Computed properties of HgPb2Sn2Te5 (Imm2)

This crystal was derived from MgPb2Sn2Se5 (Imm2; itself made from PbSe by substitution) by replacing Se by Te, then replacing Mg by Hg.

Method
r2SCAN: meta-GGA DFT (our DFT code), gave the structure
HSE06: hybrid DFT (our DFT code), relaxed for itself
PBEsol: plane-wave DFT (our DFT code), relaxed for itself
SevenNet-l3i5: machine-learned potential, relaxed for itself

Computing times, on virtual CPUs of a shared AMD EPYC server
Method | k-points | One run
r2SCAN (our DFT code) | 7×7×7 | 2.9 min on 2 CPUs
PBEsol (our DFT code) | 7×7×7 | 2.6 min on 1 CPU
LAK (VASP) | 7×7×7 | not given
TM (VASP) | 7×7×7 | not given
HSE06 (our DFT code) | 7×7×7 | 3.4 min on 16 CPUs
HSE12 (our DFT code) | 7×7×7 | 3.1 min on 16 CPUs
SevenNet-l3i5 | n/a | under 1 s on 1 CPU
One run is the wall time to compute the 10-atom cell from scratch, at fixed geometry with those k-points, plus any analysis of its bands, orbitals and charges, which differs between methods.

HSE06 tends to make a metal's bands too wide and its moments too large, so a GGA is often nearer to measurement. The density of states is a broadened average over interpolated bands, and can be 20% or more from the value at the Fermi level itself.

Structure
{"space_group": "Imm2 (No. 44)", "abc_angstrom": [4.506, 6.373, 22.609], "angles": [90, 90, 90], "sites": [["Hg", "2a", 0, 0, 0.4037], ["Te", "2b", 0.5, 0, 0.3051], ["Te", "2b", 0, 0.5, 0.1943], ["Te", "2b", 0.5, 0, 0.0962], ["Te", "2b", 0.5, 0, 0.4987], ["Te", "2b", 0, 0.5, 0.4011], ["Sn", "2a", 0, 0, 0.9994], ["Sn", "2a", 0, 0, 0.5968], ["Pb", "2a", 0, 0, 0.801], ["Pb", "2a", 0, 0, 0.2039]]}

Properties
Formation energy (eV/atom): r2SCAN gives −0.302, HSE06 gives −0.290, PBEsol gives −0.260, SevenNet-l3i5 gives −0.291
Volume per atom (Å³): r2SCAN gives 32.46, HSE06 gives 32.21, PBEsol gives 31.10, SevenNet-l3i5 gives 33.20
Density of states at E_F (states/eV per atom): r2SCAN gives 0.25, HSE06 gives 0.17, PBEsol gives 0.27
Highest phonon at Γ (cm⁻¹): r2SCAN gives 116, PBEsol gives 118, SevenNet-l3i5 gives 115

It has no band gap in r2SCAN. It has none in HSE06 or HSE12 either.

Stability
At 0 K, r2SCAN finds it unstable, with imaginary vibration at the zone centre (down to 28i cm⁻¹).